Sn3SeO6 (P-1)

The starting structure is that of Pb3SO6 (P-1), with S replaced by Se and Pb replaced by Sn.

How was it computed?
Structure relaxed by rev-vdW-DF2 in the program VASP. Also run on that structure: the hybrid HSE06@PBE (GPAW).

Computing times, on virtual CPUs of a shared server
Method | k-points | One run
rev-vdW-DF2 (VASP) | 4×3×3 | not given
HSE06@PBE (GPAW) | 2×2×2 | 5.2 min on 8 CPUs
One run is the wall time to compute the 20-atom cell from scratch, at fixed geometry with those k-points, plus any analysis of its bands, orbitals and charges, which differs between methods.

Where are the atoms?
data_Sn3SeO6
_symmetry_space_group_name_H-M 'P-1'
_symmetry_Int_Tables_number 2
_cell_length_a 5.616
_cell_length_b 7.234
_cell_length_c 8.266
_cell_angle_alpha 100.91
_cell_angle_beta 90.56
_cell_angle_gamma 94.62
loop_
_atom_site_label
_atom_site_fract_x
_atom_site_fract_y
_atom_site_fract_z
O1 0.0967 0.4981 0.193
O2 0.5633 0.436 0.1511
O3 0.0065 0.1576 0.6208
O4 0.262 0.1873 0.285
O5 0.5047 0.1724 0.6131
O6 0.2229 0.1963 0.955
Se1 0.2862 0.3261 0.1409
Sn1 0.2649 0.3875 0.5926
Sn2 0.7526 0.0893 0.3882
Sn3 0.2334 0.8061 0.1695

Se has 4 O at 1.66 to 1.70 Å.

What does the calculation predict?
Property | rev-vdW-DF2 | HSE06@PBE
Band gap (eV) | 1.54 | 2.62
Formation energy (eV/atom) | −1.168 | n/a
Volume per atom (Å³) | 16.43 | n/a
Harmonic-mean electron mass (m_e) | 0.670 | n/a

In rev-vdW-DF2 the gap is indirect; the valence edge is mainly O p and Sn s; the conduction edge is mainly O p and Sn p.